Computed properties of Nb5S4 (I4/m)

Nb5S4 was modelled from Nb5Se4 (I4/m) by replacing Se by S.

How was it computed?
VASP relaxed the cell in r2SCAN, with PBE PAW potentials (S, Nb_sv), a 450 eV cutoff, Gaussian smearing of 0.1 eV. A copy was also relaxed with PBEsol (Quantum ESPRESSO) and the machine-learned potential PET-OMat-S.

Computing times, on virtual CPUs of a shared Intel Xeon server
Method | k-points | One run
r2SCAN (VASP) | 10×10×10 | not given
r2SCAN (GPAW) | 10×10×10 | 8.2 min on 8 CPUs
PBEsol (Quantum ESPRESSO) | 10×10×10 | not given
r2SCAN+rVV10 (VASP) | 10×10×10 | not given
PET-OMat-S | n/a | under 1 s on 1 CPU
One run is the wall time to compute the 9-atom cell from scratch, at fixed geometry with those k-points, plus any analysis of its bands, orbitals and charges, which differs between methods.

The formation energy's elemental references include the S8 molecule. The density of states is a broadened average over interpolated bands, and can be 20% or more from the value at the Fermi level itself.

Where are the atoms?
The crystal is tetragonal, I4/m (No. 87), with a = 9.657 Å, c = 3.330 Å. Its sites are S 8h (0.061, 0.273, 0); Nb 8h (0.298, 0.375, 0), 2a (0, 0, 0).

What does the calculation predict?
Property | Method and value
Formation energy (eV/atom) | r2SCAN gives −1.032, PBEsol gives −1.026, PET-OMat-S gives −0.878
Volume per atom (Å³) | r2SCAN gives 17.25, PBEsol gives 16.78, PET-OMat-S gives 17.53
Bulk modulus (GPa) | PET-OMat-S gives 138
Density of states at E_F (states/eV per atom) | r2SCAN gives 0.50, PBEsol gives 0.51

It has no band gap in r2SCAN, and the states at the Fermi level are mainly Nb d. The tight-binding model GFN1-xTB disagrees on the density of states at E_F, giving 1.14 states/eV per atom.

What is known of its stability?
At 0 K, PET-OMat-S finds no imaginary vibration in a supercell of 36 atoms.